Monoclinic InGa2Al2Sb2As3 from first principles

This crystal was derived from InGa2Al2Sb5 (Cm; itself made from AlSb by substitution) by replacing 60% of the Sb by As in an ordered pattern.

GPAW relaxed the cell in PBE, with GPAW's PBE PAW data sets, plane waves to 550 eV, Gaussian smearing of 0.02 eV. That geometry also served for the hybrid HSE06@PBE (GPAW) and r2SCAN (VASP). A copy was also relaxed with the machine-learned potential SevenNet-l3i5.

Computing times, on virtual CPUs of a shared server
Method | k-points | One run
PBE (GPAW) | 6×6×6 | 7.1 min on 8 CPUs
r2SCAN (VASP) | 6×6×6 | not given
HSE06@PBE (GPAW) | 4×4×4 | 15 min on 8 CPUs
SevenNet-l3i5 | n/a | under 1 s on 1 CPU
One run is the wall time to compute the 10-atom cell from scratch, at fixed geometry with those k-points, plus any analysis of its bands, orbitals and charges, which differs between methods.

Monoclinic, Cm (No. 8), with a = 14.105 Å, b = 4.260 Å, c = 10.381 Å, β = 119.4°
Al 2a (0.5911, 0, 0.3836), 2a (0.4123, 0, 0.6121)
Ga 2a (0.0041, 0, 0.9958), 2a (0.1915, 0, 0.7907)
In 2a (0.8000, 0, 0.2181)
As 2a (0.5894, 0, 0.1423), 2a (0.4106, 0, 0.3719), 2a (0.0014, 0, 0.7513)
Sb 2a (0.2006, 0, 0.5393), 2a (0.7989, 0, 0.9449)

In has 3 As at 2.66 to 2.67 and 1 Sb at 2.83 Å.

Property | Method and value
Band gap (eV) | PBE gives 0.25, HSE06@PBE gives 0.83, r2SCAN gives 0.65
Formation energy (eV/atom) | PBE gives −0.275, SevenNet-l3i5 gives −0.276
Volume per atom (Å³) | PBE gives 27.18, SevenNet-l3i5 gives 27.27
Bulk modulus (GPa) | SevenNet-l3i5 gives 52

The PBE gap is so narrow that the bands may be crossed or inverted.

At 0 K, SevenNet-l3i5 finds no imaginary vibration in a supercell of 80 atoms. Its PBE energy of mixing from InGa2Al2Sb5 and InGa2Al2As5 in the Cm structure is +13 meV/atom.